Relaxed structures: LaIrGeN

The outermost plane of Ir on both faces of a (100) film of LaIrGeN was replaced by Co, Ru or Pd. The film has 20 atoms in its cell. They relaxed, at the in-plane lattice that an earlier step gave it.

A (100) film of LaIrGeN, about 10 Å thick (on the ordered crystal's own axes), relaxed in PBEsol:
20
Lattice="4.0278 0 0 0 8.4508 0 0 0 21.054" pbc="T T F"
Ge 0 1.462 6.252
Ir 2.014 0.226 6.609
La 0 5.426 6.823
N 0 3.222 6.987
N 2.014 5.232 8.377
La 2.014 2.793 8.465
Ge 2.014 7.128 8.49
Ir 0 8.388 8.471
Ge 0 1.301 10.527
N 0 3.187 10.527
La 0 5.498 10.527
Ir 2.014 8.423 10.527
La 2.014 2.793 12.589
Ge 2.014 7.128 12.564
Ir 0 8.388 12.583
N 2.014 5.232 12.677
N 0 3.222 14.067
La 0 5.426 14.231
Ir 2.014 0.226 14.445
Ge 0 1.462 14.802

A (100) film of LaIrGeN, about 10 Å thick (on the ordered crystal's own axes), with Co for the outermost Ir, spin-polarized, relaxed in PBEsol:
20
Lattice="4.0278 0 0 0 8.4508 0 0 0 21.5504" pbc="T T F"
Ge 0 1.398 6.641
Co 2.014 0.288 7.037
La 0 5.39 7.095
N 0 3.218 7.28
N 2.014 5.243 8.621
La 2.014 2.796 8.728
Ge 2.014 7.142 8.713
Ir 0 8.405 8.708
Ge 0 1.298 10.775
N 0 3.186 10.775
La 0 5.512 10.775
Ir 2.014 8.404 10.775
La 2.014 2.796 12.822
Ge 2.014 7.142 12.837
Ir 0 8.405 12.843
N 2.014 5.243 12.93
N 0 3.218 14.27
Co 2.014 0.288 14.513
La 0 5.39 14.456
Ge 0 1.398 14.909

A (100) film of LaIrGeN, about 10 Å thick (on the ordered crystal's own axes), with Ru for the outermost Ir, relaxed in PBEsol:
20
Lattice="4.0278 0 0 0 8.4508 0 0 0 21.5504" pbc="T T F"
Ge 0 1.429 6.579
Ru 2.014 0.122 6.778
La 0 5.432 7.066
N 0 3.225 7.252
La 2.014 2.805 8.726
N 2.014 5.254 8.673
Ge 2.014 7.161 8.725
Ir 0 8.432 8.697
Ge 0 1.307 10.775
N 0 3.192 10.775
La 0 5.509 10.775
Ir 2.014 8.433 10.775
La 2.014 2.805 12.825
Ge 2.014 7.161 12.826
N 2.014 5.254 12.878
Ir 0 8.432 12.853
N 0 3.225 14.299
La 0 5.432 14.485
Ru 2.014 0.122 14.772
Ge 0 1.429 14.972

A (100) film of LaIrGeN, about 10 Å thick (on the ordered crystal's own axes), with Pd for the outermost Ir, relaxed in PBEsol:
20
Lattice="4.0278 0 0 0 8.4508 0 0 0 21.5504" pbc="T T F"
Ge 0 1.449 6.6
Pd 2.014 0.225 6.826
La 0 5.403 7.111
N 0 3.205 7.273
N 2.014 5.232 8.598
Ge 2.014 7.123 8.75
Ir 0 8.376 8.727
La 2.014 2.818 8.774
Ge 0 1.325 10.775
N 0 3.214 10.775
La 0 5.525 10.775
Ir 2.014 8.437 10.775
La 2.014 2.818 12.776
Ge 2.014 7.123 12.801
Ir 0 8.376 12.823
N 2.014 5.232 12.952
N 0 3.205 14.278
La 0 5.403 14.439
Pd 2.014 0.225 14.725
Ge 0 1.449 14.95
